Relaxed structures: SrIrP

The amount of As in SrIrP was varied, by putting it in place of one P atom in cells of 24 and 12 atoms. In each cell the atoms and the lattice relaxed.

SrIrP (P213), relaxed in LDA (GPAW):
{"group": "P2_13", "cell": {"a": 6.256}, "sites": [["Ir", "4a", 0.0906, 0.5906, 0.9094], ["P", "4a", 0.1614, 0.3386, 0.6614], ["Sr", "4a", 0.1207, 0.1207, 0.1207]]}

SrIrP (P213), relaxed in SCAN (VASP):
{"group": "P2_13", "cell": {"a": 6.311}, "sites": [["Ir", "4a", 0.0923, 0.5923, 0.9077], ["P", "4a", 0.1589, 0.3411, 0.6589], ["Sr", "4a", 0.1217, 0.1217, 0.1217]]}

SrIrP (P213), relaxed in PBE (CP2K):
{"group": "P2_13", "cell": {"a": 6.379}, "sites": [["Ir", "4a", 0.0915, 0.5915, 0.9085], ["P", "4a", 0.1604, 0.3396, 0.6604], ["Sr", "4a", 0.1196, 0.1196, 0.1196]]}

As substituting for P in SrIrP (P213), 12.5% As, relaxed in PBEsol (VASP):
{"group": "R3", "cell": {"a": 8.967, "c": 21.899}, "sites": [["As", "3a", 0, 0, 0.582], ["Ir", "3a", 0, 0, 0.2958], ["Ir", "3a", 0, 0, 0.7942], ["Ir", "9b", 0.0458, 0.7739, 0.0682], ["Ir", "9b", 0.0468, 0.762, 0.5676], ["P", "3a", 0, 0, 0.081], ["P", "9b", 0.107, 0.7117, 0.4722], ["P", "9b", 0.1114, 0.7185, 0.9738], ["Sr", "3a", 0, 0, 0.439], ["Sr", "3a", 0, 0, 0.9405], ["Sr", "9b", 0.0847, 0.4129, 0.8535], ["Sr", "9b", 0.0866, 0.4124, 0.3539]]}

As substituting for P in SrIrP (P213), 12.5% As, relaxed in PBE (CP2K):
{"group": "R3", "cell": {"a": 9.073, "c": 22.144}, "sites": [["As", "3a", 0, 0, 0.5815], ["Ir", "3a", 0, 0, 0.2963], ["Ir", "3a", 0, 0, 0.7944], ["Ir", "9b", 0.045, 0.7736, 0.0681], ["Ir", "9b", 0.0461, 0.76, 0.5675], ["P", "3a", 0, 0, 0.0806], ["P", "9b", 0.1063, 0.7098, 0.4723], ["P", "9b", 0.1113, 0.7178, 0.974], ["Sr", "3a", 0, 0, 0.4393], ["Sr", "3a", 0, 0, 0.9407], ["Sr", "9b", 0.0846, 0.4127, 0.8535], ["Sr", "9b", 0.0873, 0.4125, 0.3537]]}

As substituting for P in SrIrP (P213), 25% As, relaxed in PBEsol (VASP):
{"group": "R3", "cell": {"a": 9.012, "c": 10.97}, "sites": [["As", "3a", 0, 0, 0.8351], ["Ir", "3a", 0, 0, 0.411], ["Ir", "9b", 0.0472, 0.284, 0.8647], ["P", "9b", 0.1109, 0.3958, 0.0543], ["Sr", "3a", 0, 0, 0.1211], ["Sr", "9b", 0.0846, 0.6725, 0.2919]]}

As substituting for P in SrIrP (P213), 25% As, relaxed in LDA (GPAW):
{"group": "R3", "cell": {"a": 8.935, "c": 10.876}, "sites": [["As", "3a", 0, 0, 0.835], ["Ir", "3a", 0, 0, 0.4113], ["Ir", "9b", 0.0476, 0.2842, 0.8646], ["P", "9b", 0.1109, 0.3957, 0.0544], ["Sr", "3a", 0, 0, 0.1214], ["Sr", "9b", 0.0841, 0.6715, 0.2918]]}

As substituting for P in SrIrP (P213), 25% As, relaxed in SCAN (VASP):
{"group": "R3", "cell": {"a": 9.007, "c": 10.977}, "sites": [["As", "3a", 0, 0, 0.838], ["Ir", "3a", 0, 0, 0.4093], ["Ir", "9b", 0.0453, 0.2821, 0.8652], ["P", "9b", 0.1087, 0.3972, 0.0535], ["Sr", "3a", 0, 0, 0.1229], ["Sr", "9b", 0.0834, 0.6702, 0.2912]]}

As substituting for P in SrIrP (P213), 25% As, relaxed in PBE (CP2K):
{"group": "R3", "cell": {"a": 9.125, "c": 11.094}, "sites": [["As", "3a", 0, 0, 0.8361], ["Ir", "3a", 0, 0, 0.4103], ["Ir", "9b", 0.0466, 0.2852, 0.8649], ["P", "9b", 0.1107, 0.3969, 0.054], ["Sr", "3a", 0, 0, 0.1206], ["Sr", "9b", 0.0849, 0.6727, 0.2922]]}
